Crystal record: V2GeO6 (C2/m)

The starting structure is a calculated one from the Alexandria database (agm005648029).

How was it computed?
The geometry is from r2SCAN (our DFT code, 500 eV cutoff) under symmetry constraints. Values from PBEsol (our DFT code) and the machine-learned potential MACE-MPA-0 follow a separate relaxation.

Computing times, on virtual CPUs of a shared AMD EPYC server
Method | k-points | One run
r2SCAN (our DFT code) | 10×7×10 | 2.4 min on 2 CPUs
r2SCAN (VASP) | 10×7×10 | not given
PBEsol (our DFT code) | 10×7×10 | 94 s on 1 CPU
r2SCAN (our DFT code, second run) | 10×7×10 | 1.8 min on 1 CPU
HSE06 (our DFT code) | 10×7×10 | 53 s on 16 CPUs
MACE-MPA-0 | n/a | under 1 s on 1 CPU
PBEsol+DMFT (w2dynamics) | 12×8×12 | not given
One run is the wall time to compute the 9-atom cell from scratch, at fixed geometry with those k-points, plus any analysis of its bands, orbitals and charges, which differs between methods. DMFT's k-points and times are for primitive cells, which can have fewer atoms, and one run covers its bands and all the iterations of its loop.

r2SCAN often misses the gap of magnetic compounds like this one. The density of states is a broadened average over interpolated bands, and can be 20% or more from the value at the Fermi level itself. Bulk V2GeO6 was computed with parallel spins. At its relaxed geometry under PBEsol, the lower of two antiparallel starts ends within 15 meV per magnetic atom, so the true order is left open.

What does the calculation predict?
Formation energy (eV/atom): r2SCAN gives −2.286, PBEsol gives −2.131
Spin moment per atom (μB): r2SCAN gives 0.22, PBEsol gives 0.22
Volume per atom (Å³): r2SCAN gives 10.18, PBEsol gives 10.11, MACE-MPA-0 gives 10.82
Bulk modulus (GPa): PBEsol gives 136
Density of states at E_F (states/eV per atom): r2SCAN gives 0.35, PBEsol gives 0.62

It has no band gap in r2SCAN, and the states at the Fermi level are mainly V d. Dynamical mean-field theory (PBEsol+DMFT in w2dynamics; U = 5.8 eV and J = 0.64 eV on V d; a static U of 8 eV on O p) describes the paramagnet at 600 K. Such results depend on U and J, and some true Mott insulators stay metals. The paramagnet is a metal whose quasiparticles are damped, so its mass enhancement is rough. It has a mass enhancement of 4.3 and unscreened d moments of up to 0.9 μB.

What is known of its stability?
At 0 K, PBEsol finds no imaginary vibration at the zone centre, though MACE-MPA-0 finds it unstable, with imaginary vibration at the zone centre (down to 170i cm⁻¹).

Where are the atoms?
The crystal is monoclinic (C2/m). Its primitive cell in extended XYZ format, in Å:
9
Lattice="2.8541 -0.0279 0.0516 0.0447 4.6404 0.0345 1.3052 0.3213 6.9431" pbc="T T T"
O 1.342 1.685 5.64
O 2.862 3.249 1.39
O 1.392 3.433 3.81
O 2.812 1.5 3.219
O 1.419 0.848 0.914
O 2.785 4.085 6.116
V 1.41 2.259 2.199
V 2.794 2.674 4.831
Ge 0 0 0